Relaxed structures: BaMg6Ag2Au2

In BaMg6Ag2Au2, every Ag atom was replaced by Li or Cu. Each began in the structure of BaMg6Ag2Au2, and the atoms and the lattice relaxed within its symmetry.

BaMg6Li2Au2 (Amm2), relaxed in PBEsol (VASP):
{"group": "Amm2", "cell": {"a": 4.469, "b": 8.081, "c": 13.98}, "sites": [["Au", "2a", 0, 0, 0.6781], ["Au", "2b", 0.5, 0, 0.1995], ["Ba", "2a", 0, 0, 0.0067], ["Li", "4e", 0.5, 0.1683, 0.3852], ["Mg", "2a", 0, 0, 0.4849], ["Mg", "2b", 0.5, 0, 0.7968], ["Mg", "4d", 0, 0.1891, 0.2552], ["Mg", "4e", 0.5, 0.1904, 0.6099]]}

BaMg6Cu2Au2 (Amm2), relaxed in PBEsol (VASP):
{"group": "Amm2", "cell": {"a": 4.419, "b": 7.687, "c": 13.384}, "sites": [["Au", "2a", 0, 0, 0.3319], ["Au", "2b", 0.5, 0, 0.7907], ["Ba", "2a", 0, 0, 0.9982], ["Cu", "4e", 0.5, 0.1675, 0.6079], ["Mg", "2a", 0, 0, 0.5327], ["Mg", "2b", 0.5, 0, 0.2005], ["Mg", "4d", 0, 0.1995, 0.7306], ["Mg", "4e", 0.5, 0.1949, 0.4011]]}

BaMg6Cu2Au2 (Amm2), held on the lattice of BaMg6Ag2Au2, relaxed in r2SCAN (VASP):
{"group": "Amm2", "cell": {"a": 4.453, "b": 7.948, "c": 13.744}, "sites": [["Au", "2a", 0, 0, 0.3305], ["Au", "2b", 0.5, 0, 0.7925], ["Ba", "2a", 0, 0, 0.9981], ["Cu", "4e", 0.5, 0.163, 0.6085], ["Mg", "2a", 0, 0, 0.5311], ["Mg", "2b", 0.5, 0, 0.2039], ["Mg", "4d", 0, 0.1981, 0.7318], ["Mg", "4e", 0.5, 0.1914, 0.3983]]}

BaMg6Cu2Au2 (Amm2), held on the lattice of BaMg6Ag2Au2, relaxed in PBEsol (VASP):
{"group": "Amm2", "cell": {"a": 4.426, "b": 7.922, "c": 13.628}, "sites": [["Au", "2a", 0, 0, 0.3308], ["Au", "2b", 0.5, 0, 0.7913], ["Ba", "2a", 0, 0, 0.997], ["Cu", "4e", 0.5, 0.1635, 0.6091], ["Mg", "2a", 0, 0, 0.5318], ["Mg", "2b", 0.5, 0, 0.2014], ["Mg", "4d", 0, 0.199, 0.732], ["Mg", "4e", 0.5, 0.1934, 0.3995]]}
